Relaxed structures: HfPt2S3Se3

In HfPt2S3Se3, every Hf atom was replaced by Ti, Zr or Nb. Each began in the structure of HfPt2S3Se3, and the atoms and the lattice relaxed within its symmetry.

HfPt2S3Se3 (P3m1), relaxed in optB86b-vdW (VASP):
{"group": "P3m1", "cell": {"a": 3.654, "c": 16.217}, "sites": [["Hf", "1a", 0, 0, 0.665], ["Pt", "1a", 0, 0, 0.0111], ["Pt", "1a", 0, 0, 0.3213], ["S", "1b", "1/3", "2/3", 0.3949], ["S", "1c", "2/3", "1/3", 0.2485], ["S", "1c", "2/3", "1/3", 0.9363], ["Se", "1b", "1/3", "2/3", 0.0933], ["Se", "1b", "1/3", "2/3", 0.7646], ["Se", "1c", "2/3", "1/3", 0.565]]}

HfPt2S3Se3 (P3m1), relaxed in vdW-DF3-opt2 (Quantum ESPRESSO):
{"group": "P3m1", "cell": {"a": 3.653, "c": 16.061}, "sites": [["Hf", "1a", 0, 0, 0.6651], ["Pt", "1a", 0, 0, 0.0114], ["Pt", "1a", 0, 0, 0.321], ["S", "1b", "1/3", "2/3", 0.3952], ["S", "1c", "2/3", "1/3", 0.2476], ["S", "1c", "2/3", "1/3", 0.936], ["Se", "1b", "1/3", "2/3", 0.094], ["Se", "1b", "1/3", "2/3", 0.7653], ["Se", "1c", "2/3", "1/3", 0.5644]]}

HfPt2S3Se3 (P3m1), relaxed in r2SCAN+rVV10 (VASP):
{"group": "P3m1", "cell": {"a": 3.64, "c": 16.586}, "sites": [["Hf", "1a", 0, 0, 0.6652], ["Pt", "1a", 0, 0, 0.009], ["Pt", "1a", 0, 0, 0.3235], ["S", "1b", "1/3", "2/3", 0.395], ["S", "1c", "2/3", "1/3", 0.2525], ["S", "1c", "2/3", "1/3", 0.9362], ["Se", "1b", "1/3", "2/3", 0.0888], ["Se", "1b", "1/3", "2/3", 0.7616], ["Se", "1c", "2/3", "1/3", 0.5683]]}

HfPt2S3Se3 (P3m1), relaxed in HSE06+D3(BJ) (our DFT code):
{"group": "P3m1", "cell": {"a": 3.605, "c": 15.589}, "sites": [["Hf", "1a", 0, 0, 0.6653], ["Pt", "1a", 0, 0, 0.0125], ["Pt", "1a", 0, 0, 0.3197], ["S", "1b", "1/3", "2/3", 0.3947], ["S", "1c", "2/3", "1/3", 0.2456], ["S", "1c", "2/3", "1/3", 0.9362], ["Se", "1b", "1/3", "2/3", 0.0958], ["Se", "1b", "1/3", "2/3", 0.7684], ["Se", "1c", "2/3", "1/3", 0.5617]]}

HfPt2S3Se3 (P3m1), relaxed in vdW-DF (SIESTA):
{"group": "P3m1", "cell": {"a": 3.72, "c": 17.608}, "sites": [["Hf", "1a", 0, 0, 0.6652], ["Pt", "1a", 0, 0, 0.0053], ["Pt", "1a", 0, 0, 0.3265], ["S", "1b", "1/3", "2/3", 0.3961], ["S", "1c", "2/3", "1/3", 0.257], ["S", "1c", "2/3", "1/3", 0.9349], ["Se", "1b", "1/3", "2/3", 0.0848], ["Se", "1b", "1/3", "2/3", 0.7572], ["Se", "1c", "2/3", "1/3", 0.5729]]}

TiPt2S3Se3 (P3m1), relaxed in optB86b-vdW (VASP):
{"group": "P3m1", "cell": {"a": 3.592, "c": 16.122}, "sites": [["Pt", "1a", 0, 0, 0.0035], ["Pt", "1a", 0, 0, 0.3284], ["S", "1b", "1/3", "2/3", 0.4044], ["S", "1c", "2/3", "1/3", 0.253], ["S", "1c", "2/3", "1/3", 0.9265], ["Se", "1b", "1/3", "2/3", 0.0889], ["Se", "1b", "1/3", "2/3", 0.7594], ["Se", "1c", "2/3", "1/3", 0.5708], ["Ti", "1a", 0, 0, 0.6653]]}

TiPt2S3Se3 (P3m1), relaxed in vdW-DF3-opt2 (Quantum ESPRESSO):
{"group": "P3m1", "cell": {"a": 3.593, "c": 15.956}, "sites": [["Pt", "1a", 0, 0, 0.0039], ["Pt", "1a", 0, 0, 0.3281], ["S", "1b", "1/3", "2/3", 0.4047], ["S", "1c", "2/3", "1/3", 0.252], ["S", "1c", "2/3", "1/3", 0.9262], ["Se", "1b", "1/3", "2/3", 0.0897], ["Se", "1b", "1/3", "2/3", 0.7601], ["Se", "1c", "2/3", "1/3", 0.5702], ["Ti", "1a", 0, 0, 0.6653]]}

TiPt2S3Se3 (P3m1), relaxed in HSE06+D3(BJ) (our DFT code):
{"group": "P3m1", "cell": {"a": 3.543, "c": 15.522}, "sites": [["Pt", "1a", 0, 0, 0.0061], ["Pt", "1a", 0, 0, 0.3259], ["S", "1b", "1/3", "2/3", 0.4033], ["S", "1c", "2/3", "1/3", 0.2492], ["S", "1c", "2/3", "1/3", 0.9274], ["Se", "1b", "1/3", "2/3", 0.0924], ["Se", "1b", "1/3", "2/3", 0.7613], ["Se", "1c", "2/3", "1/3", 0.5689], ["Ti", "1a", 0, 0, 0.6654]]}

TiPt2S3Se3 (P3m1), relaxed in vdW-DF (SIESTA):
{"group": "P3m1", "cell": {"a": 3.654, "c": 17.619}, "sites": [["Pt", "1a", 0, 0, 0.0008], ["Pt", "1a", 0, 0, 0.3305], ["S", "1b", "1/3", "2/3", 0.4019], ["S", "1c", "2/3", "1/3", 0.2591], ["S", "1c", "2/3", "1/3", 0.9288], ["Se", "1b", "1/3", "2/3", 0.0827], ["Se", "1b", "1/3", "2/3", 0.753], ["Se", "1c", "2/3", "1/3", 0.5777], ["Ti", "1a", 0, 0, 0.6655]]}

ZrPt2S3Se3 (P3m1), relaxed in optB86b-vdW (VASP):
{"group": "P3m1", "cell": {"a": 3.662, "c": 16.085}, "sites": [["Pt", "1a", 0, 0, 0.011], ["Pt", "1a", 0, 0, 0.3214], ["S", "1b", "1/3", "2/3", 0.3953], ["S", "1c", "2/3", "1/3", 0.2482], ["S", "1c", "2/3", "1/3", 0.9359], ["Se", "1b", "1/3", "2/3", 0.0936], ["Se", "1b", "1/3", "2/3", 0.767], ["Se", "1c", "2/3", "1/3", 0.5626], ["Zr", "1a", 0, 0, 0.6651]]}

ZrPt2S3Se3 (P3m1), relaxed in vdW-DF3-opt2 (Quantum ESPRESSO):
{"group": "P3m1", "cell": {"a": 3.662, "c": 15.947}, "sites": [["Pt", "1a", 0, 0, 0.0113], ["Pt", "1a", 0, 0, 0.3211], ["S", "1b", "1/3", "2/3", 0.3956], ["S", "1c", "2/3", "1/3", 0.2475], ["S", "1c", "2/3", "1/3", 0.9356], ["Se", "1b", "1/3", "2/3", 0.0942], ["Se", "1b", "1/3", "2/3", 0.7677], ["Se", "1c", "2/3", "1/3", 0.5619], ["Zr", "1a", 0, 0, 0.6651]]}

ZrPt2S3Se3 (P3m1), relaxed in HSE06+D3(BJ) (our DFT code):
{"group": "P3m1", "cell": {"a": 3.609, "c": 15.495}, "sites": [["Pt", "1a", 0, 0, 0.0122], ["Pt", "1a", 0, 0, 0.3201], ["S", "1b", "1/3", "2/3", 0.3954], ["S", "1c", "2/3", "1/3", 0.2457], ["S", "1c", "2/3", "1/3", 0.9356], ["Se", "1b", "1/3", "2/3", 0.0958], ["Se", "1b", "1/3", "2/3", 0.77], ["Se", "1c", "2/3", "1/3", 0.56], ["Zr", "1a", 0, 0, 0.6653]]}

ZrPt2S3Se3 (P3m1), relaxed in vdW-DF (SIESTA):
{"group": "P3m1", "cell": {"a": 3.728, "c": 17.525}, "sites": [["Pt", "1a", 0, 0, 0.0055], ["Pt", "1a", 0, 0, 0.3261], ["S", "1b", "1/3", "2/3", 0.3959], ["S", "1c", "2/3", "1/3", 0.2566], ["S", "1c", "2/3", "1/3", 0.935], ["Se", "1b", "1/3", "2/3", 0.0852], ["Se", "1b", "1/3", "2/3", 0.7594], ["Se", "1c", "2/3", "1/3", 0.5709], ["Zr", "1a", 0, 0, 0.6654]]}

NbPt2S3Se3 (P3m1), relaxed in rVV10 (our DFT code):
{"group": "P3m1", "cell": {"a": 3.627, "c": 16.643}, "sites": [["Nb", "1a", 0, 0, 0.6655], ["Pt", "1a", 0, 0, 0.005], ["Pt", "1a", 0, 0, 0.3268], ["S", "1b", "1/3", "2/3", 0.4017], ["S", "1c", "2/3", "1/3", 0.2522], ["S", "1c", "2/3", "1/3", 0.929], ["Se", "1b", "1/3", "2/3", 0.0891], ["Se", "1b", "1/3", "2/3", 0.7637], ["Se", "1c", "2/3", "1/3", 0.567]]}

NbPt2S3Se3 (P3m1), relaxed in optB86b-vdW (VASP):
{"group": "P3m1", "cell": {"a": 3.573, "c": 16.477}, "sites": [["Nb", "1a", 0, 0, 0.6655], ["Pt", "1a", 0, 0, 0.0045], ["Pt", "1a", 0, 0, 0.3271], ["S", "1b", "1/3", "2/3", 0.402], ["S", "1c", "2/3", "1/3", 0.2526], ["S", "1c", "2/3", "1/3", 0.9285], ["Se", "1b", "1/3", "2/3", 0.0889], ["Se", "1b", "1/3", "2/3", 0.7642], ["Se", "1c", "2/3", "1/3", 0.5666]]}

NbPt2S3Se3 (P3m1), relaxed in vdW-DF3-opt2 (Quantum ESPRESSO):
{"group": "P3m1", "cell": {"a": 3.574, "c": 16.308}, "sites": [["Nb", "1a", 0, 0, 0.6656], ["Pt", "1a", 0, 0, 0.0052], ["Pt", "1a", 0, 0, 0.3265], ["S", "1b", "1/3", "2/3", 0.402], ["S", "1c", "2/3", "1/3", 0.2514], ["S", "1c", "2/3", "1/3", 0.9285], ["Se", "1b", "1/3", "2/3", 0.0899], ["Se", "1b", "1/3", "2/3", 0.7651], ["Se", "1c", "2/3", "1/3", 0.5658]]}

NbPt2S3Se3 (P3m1), relaxed in r2SCAN+rVV10 (VASP):
{"group": "P3m1", "cell": {"a": 3.565, "c": 16.848}, "sites": [["Nb", "1a", 0, 0, 0.6655], ["Pt", "1a", 0, 0, 0.0034], ["Pt", "1a", 0, 0, 0.3285], ["S", "1b", "1/3", "2/3", 0.4011], ["S", "1c", "2/3", "1/3", 0.256], ["S", "1c", "2/3", "1/3", 0.9297], ["Se", "1b", "1/3", "2/3", 0.085], ["Se", "1b", "1/3", "2/3", 0.7619], ["Se", "1c", "2/3", "1/3", 0.569]]}

NbPt2S3Se3 (P3m1), relaxed in HSE06+D3(BJ) (our DFT code):
{"group": "P3m1", "cell": {"a": 3.519, "c": 15.747}, "sites": [["Nb", "1a", 0, 0, 0.6656], ["Pt", "1a", 0, 0, 0.0056], ["Pt", "1a", 0, 0, 0.3261], ["S", "1b", "1/3", "2/3", 0.4032], ["S", "1c", "2/3", "1/3", 0.2496], ["S", "1c", "2/3", "1/3", 0.9273], ["Se", "1b", "1/3", "2/3", 0.0918], ["Se", "1b", "1/3", "2/3", 0.7676], ["Se", "1c", "2/3", "1/3", 0.5633]]}

NbPt2S3Se3 (P3m1), relaxed in vdW-DF (SIESTA):
{"group": "P3m1", "cell": {"a": 3.639, "c": 17.838}, "sites": [["Nb", "1a", 0, 0, 0.6654], ["Pt", "1a", 0, 0, 0.0018], ["Pt", "1a", 0, 0, 0.3295], ["S", "1b", "1/3", "2/3", 0.4005], ["S", "1c", "2/3", "1/3", 0.2586], ["S", "1c", "2/3", "1/3", 0.9302], ["Se", "1b", "1/3", "2/3", 0.0832], ["Se", "1b", "1/3", "2/3", 0.7577], ["Se", "1c", "2/3", "1/3", 0.5729]]}

TiPt2S3Se3 (P3m1), held on the lattice of HfPt2S3Se3, relaxed in optB86b-vdW (VASP):
{"group": "P3m1", "cell": {"a": 3.655, "c": 16.206}, "sites": [["Pt", "1a", 0, 0, 0.0052], ["Pt", "1a", 0, 0, 0.327], ["S", "1b", "1/3", "2/3", 0.4008], ["S", "1c", "2/3", "1/3", 0.2538], ["S", "1c", "2/3", "1/3", 0.9303], ["Se", "1b", "1/3", "2/3", 0.0879], ["Se", "1b", "1/3", "2/3", 0.7574], ["Se", "1c", "2/3", "1/3", 0.5724], ["Ti", "1a", 0, 0, 0.6652]]}

TiPt2S3Se3 (P3m1), held on the lattice of HfPt2S3Se3, relaxed in vdW-DF3-opt2 (Quantum ESPRESSO):
{"group": "P3m1", "cell": {"a": 3.654, "c": 16.044}, "sites": [["Pt", "1a", 0, 0, 0.0054], ["Pt", "1a", 0, 0, 0.3268], ["S", "1b", "1/3", "2/3", 0.4012], ["S", "1c", "2/3", "1/3", 0.2529], ["S", "1c", "2/3", "1/3", 0.9298], ["Se", "1b", "1/3", "2/3", 0.0887], ["Se", "1b", "1/3", "2/3", 0.7582], ["Se", "1c", "2/3", "1/3", 0.5719], ["Ti", "1a", 0, 0, 0.6653]]}

TiPt2S3Se3 (P3m1), held on the lattice of HfPt2S3Se3, relaxed in HSE06+D3(BJ) (our DFT code):
{"group": "P3m1", "cell": {"a": 3.606, "c": 15.58}, "sites": [["Pt", "1a", 0, 0, 0.0077], ["Pt", "1a", 0, 0, 0.3245], ["S", "1b", "1/3", "2/3", 0.3997], ["S", "1c", "2/3", "1/3", 0.2499], ["S", "1c", "2/3", "1/3", 0.9311], ["Se", "1b", "1/3", "2/3", 0.0916], ["Se", "1b", "1/3", "2/3", 0.7597], ["Se", "1c", "2/3", "1/3", 0.5704], ["Ti", "1a", 0, 0, 0.6654]]}

TiPt2S3Se3 (P3m1), held on the lattice of HfPt2S3Se3, relaxed in vdW-DF (SIESTA):
{"group": "P3m1", "cell": {"a": 3.72, "c": 17.615}, "sites": [["Pt", "1a", 0, 0, 0.0005], ["Pt", "1a", 0, 0, 0.3301], ["S", "1b", "1/3", "2/3", 0.3998], ["S", "1c", "2/3", "1/3", 0.2605], ["S", "1c", "2/3", "1/3", 0.9301], ["Se", "1b", "1/3", "2/3", 0.0801], ["Se", "1b", "1/3", "2/3", 0.7525], ["Se", "1c", "2/3", "1/3", 0.58], ["Ti", "1a", 0, 0, 0.6664]]}
